Computed properties of SrMgIn4Pd2 (Immm)

This crystal was modelled from SrMg5Pd2 (Immm) by replacing 80% of the Mg by In in an ordered pattern.

We optimised the atoms and lattice with plane-wave r2SCAN, keeping the symmetry. For comparison we relaxed it with PBEsol and the machine-learned potential SevenNet-0.

Computing times, on virtual CPUs of a shared AMD EPYC server
Method | k-points | One run
r2SCAN | 9×9×9 | 2.4 min on 1 CPU
PBEsol | 9×9×9 | 85 s on 1 CPU
SevenNet-0 | n/a | under 1 s on 1 CPU
One run is the wall time to compute the 8-atom cell from scratch, at fixed geometry with those k-points, plus any analysis of its bands, orbitals and charges, which differs between methods.

The density of states is a broadened average over interpolated bands, and can be 20% or more from the value at the Fermi level itself.

data_SrMgIn4Pd2
_symmetry_space_group_name_H-M 'Immm'
_symmetry_Int_Tables_number 71
_cell_length_a 4.371
_cell_length_b 8.032
_cell_length_c 10.531
_cell_angle_alpha 90
_cell_angle_beta 90
_cell_angle_gamma 90
loop_
_atom_site_label
_atom_site_fract_x
_atom_site_fract_y
_atom_site_fract_z
Mg1 0 0.5 0
In1 0 0.192 0.3471
Sr1 0 0 0
Pd1 0 0.5 0.2423

Property | r2SCAN | PBEsol | SevenNet-0
Formation energy (eV/atom) | −0.597 | −0.534 | −0.518
Volume per atom (Å³) | 23.11 | 22.54 | 23.70
Bulk modulus (GPa) | n/a | 64 | 55
Density of states within 0.4 eV of E_F (states/eV per atom) | 0.37 | 0.38 | n/a

It has no band gap in r2SCAN.

At 0 K, r2SCAN finds no imaginary vibration at the zone centre. Its r2SCAN energy of mixing from SrMg5Pd2 and SrIn5Pd2 in the Immm structure is −65 meV/atom.